Computed properties of Cu3BrI2 (Imm2)

The starting structure is that of CuI (F-43m), with 1/3 of the I replaced by Br in one ordered arrangement.

PBE: plane-wave DFT (VASP), gave the structure
HSE06: hybrid DFT (VASP), at the PBE geometry
PET-OMAD-S: machine-learned potential, relaxed for itself

Computing times, on virtual CPUs of a shared server
Method | k-points | One run
PBE (VASP) | 6×6×6 | 3 min on 1 CPU
HSE06 (VASP) | 3×3×3 | 10 min on 2 CPUs
PET-OMAD-S | n/a | under 1 s on 1 CPU
One run is the wall time to compute the 6-atom cell from scratch, at fixed geometry with those k-points, plus any analysis of its bands, orbitals and charges, which differs between methods.

Spin-orbit coupling is left out of the properties listed below, though the crystal holds I. The formation energy's elemental references include the Br2 molecule and the I2 molecule.

The crystal is orthorhombic (Imm2). Its primitive cell in POSCAR format:
Cu3BrI2
1.0
-4.233 0 0
0 0 -5.9383
2.1165 -6.3366 -2.9692
Cu Br I
3 1 2
Direct
0.8373 0.4053 0.6746
0.5 0.7642 0
0.1627 0.0799 0.3254
0 0.9995 0
0.3352 0.6654 0.6703
0.6648 0.3357 0.3297

At 0 K, PBE finds no imaginary vibration at the zone centre.

Property | PBE | HSE06 | PET-OMAD-S
Band gap (eV) | 0.87 | 2.41 | n/a
Formation energy (eV/atom) | −0.271 | n/a | −0.264
Volume per atom (Å³) | 26.55 | n/a | 24.82
Bulk modulus (GPa) | 40 | n/a | 50
Harmonic-mean electron mass (m_e) | 0.152 | n/a | n/a
Harmonic-mean hole mass (m_e) | 0.46 | n/a | n/a
Shear modulus (GPa) | 14 | n/a | 15
Debye temperature from elasticity (K) | 180 | n/a | 181
Highest TO phonon at Γ (cm⁻¹) | 147 | n/a | 169

In PBE the gap is direct; the valence edge is mainly Cu d and I p.